Relaxed structures: Sr8PtBi5

One point defect at a time was put into Sr8PtBi5: Sr vacancy (9-fold site); Bi vacancy (site 1 of 2); Pt-on-Bi antisite (site 1 of 2). The perfect cell has 28 atoms. Its lattice was held, and the atoms relaxed.

A neutral Sr vacancy (9-fold site) in Sr8PtBi5 (I-4), 28-atom cell, relaxed in r2SCAN:
27
Lattice="0 10.0129 0 10.0129 0 0 0 0 -10.1069" pbc="T T T"
Pt 0.034 9.709 -9.733
Sr 0.678 6.692 -9.578
Bi 2.129 3.51 -8.816
Bi 7.532 6.194 -8.545
Sr 5.722 3.244 -8.045
Sr 4.25 6.808 -7.912
Bi 9.242 3.547 -7.767
Bi 5.234 0.013 -7.449
Sr 8.45 9.294 -6.955
Sr 2.055 0.608 -6.899
Bi 1.318 7.511 -6.269
Sr 1.877 4.361 -5.435
Pt 5.024 4.919 -5.274
Sr 8.132 5.849 -5.293
Sr 4.272 8.061 -4.351
Sr 5.563 1.836 -4.305
Bi 2.217 1.384 -3.651
Bi 7.399 8.88 -3.716
Sr 0.567 8.508 -2.983
Bi 10.003 5.209 -2.597
Sr 3.126 4.276 -1.91
Sr 6.822 5.737 -1.731
Bi 5.944 2.562 -1.129
Bi 3.831 7.41 -1.08
Sr 9.477 2.349 -1.039
Sr 3.118 0.548 -0.476
Sr 6.918 9.407 -0.43

A neutral Sr vacancy (9-fold site) in Sr8PtBi5 (I-4), 28-atom cell, relaxed in PBEsol:
27
Lattice="0 9.8814 0 9.8814 0 0 0 0 -9.967" pbc="T T T"
Pt 0.083 9.604 -9.521
Sr 0.652 6.597 -9.441
Bi 2.156 3.486 -8.746
Bi 7.399 6.171 -8.428
Sr 5.649 3.211 -7.89
Sr 4.156 6.686 -7.806
Bi 9.127 3.475 -7.728
Bi 5.155 9.87 -7.326
Sr 1.991 0.6 -6.855
Sr 8.349 9.231 -6.813
Bi 1.263 7.397 -6.167
Sr 1.852 4.277 -5.396
Pt 4.941 4.859 -5.152
Sr 8.001 5.752 -5.235
Sr 4.215 7.946 -4.31
Sr 5.498 1.826 -4.244
Bi 2.171 1.359 -3.617
Bi 7.306 8.778 -3.621
Sr 0.581 8.39 -2.913
Bi 0 5.13 -2.583
Sr 3.121 4.232 -1.953
Sr 6.726 5.668 -1.721
Sr 9.37 2.285 -1.067
Bi 5.864 2.52 -1.086
Bi 3.767 7.322 -1.073
Sr 3.08 0.549 -0.464
Sr 6.861 9.269 -0.361

A neutral Bi vacancy (site 1 of 2) in Sr8PtBi5 (I-4), 28-atom cell, relaxed in r2SCAN:
{"group": "P-4", "cell": {"a": 10.013, "c": 10.107}, "sites": [["Bi", "1a", 0, 0, 0], ["Bi", "4h", 0.1381, 0.7448, 0.6183], ["Bi", "4h", 0.2541, 0.3742, 0.8652], ["Pt", "2g", 0, 0.5, 0.246], ["Sr", "4h", 0.0666, 0.8091, 0.2972], ["Sr", "4h", 0.0698, 0.6783, 0.9406], ["Sr", "4h", 0.169, 0.4213, 0.5511], ["Sr", "4h", 0.303, 0.4286, 0.1844]]}

A neutral Bi vacancy (site 1 of 2) in Sr8PtBi5 (I-4), 28-atom cell, relaxed in PBEsol:
{"group": "P-4", "cell": {"a": 9.881, "c": 9.967}, "sites": [["Bi", "1a", 0, 0, 0], ["Bi", "4h", 0.1351, 0.7454, 0.6206], ["Bi", "4h", 0.2547, 0.376, 0.8631], ["Pt", "2g", 0, 0.5, 0.2494], ["Sr", "4h", 0.0683, 0.8096, 0.2978], ["Sr", "4h", 0.0693, 0.6768, 0.9441], ["Sr", "4h", 0.1679, 0.422, 0.547], ["Sr", "4h", 0.3018, 0.4271, 0.1842]]}

A neutral Pt-on-Bi antisite (site 1 of 2) in Sr8PtBi5 (I-4), 28-atom cell, relaxed in r2SCAN:
{"group": "P-4", "cell": {"a": 10.013, "c": 10.107}, "sites": [["Bi", "1a", 0, 0, 0], ["Bi", "4h", 0.1293, 0.7453, 0.6189], ["Bi", "4h", 0.2523, 0.3723, 0.8764], ["Pt", "1d", 0.5, 0.5, 0.5], ["Pt", "2g", 0, 0.5, 0.2277], ["Sr", "4h", 0.0634, 0.8075, 0.2977], ["Sr", "4h", 0.0732, 0.6752, 0.9446], ["Sr", "4h", 0.1925, 0.4268, 0.5569], ["Sr", "4h", 0.3106, 0.432, 0.2]]}

A neutral Pt-on-Bi antisite (site 1 of 2) in Sr8PtBi5 (I-4), 28-atom cell, relaxed in PBEsol:
{"group": "P-4", "cell": {"a": 9.881, "c": 9.967}, "sites": [["Bi", "1a", 0, 0, 0], ["Bi", "4h", 0.1257, 0.7457, 0.6202], ["Bi", "4h", 0.2523, 0.3736, 0.877], ["Pt", "1d", 0.5, 0.5, 0.5], ["Pt", "2g", 0, 0.5, 0.2302], ["Sr", "4h", 0.064, 0.8071, 0.2974], ["Sr", "4h", 0.0737, 0.6741, 0.9475], ["Sr", "4h", 0.1916, 0.427, 0.555], ["Sr", "4h", 0.3113, 0.4316, 0.2028]]}
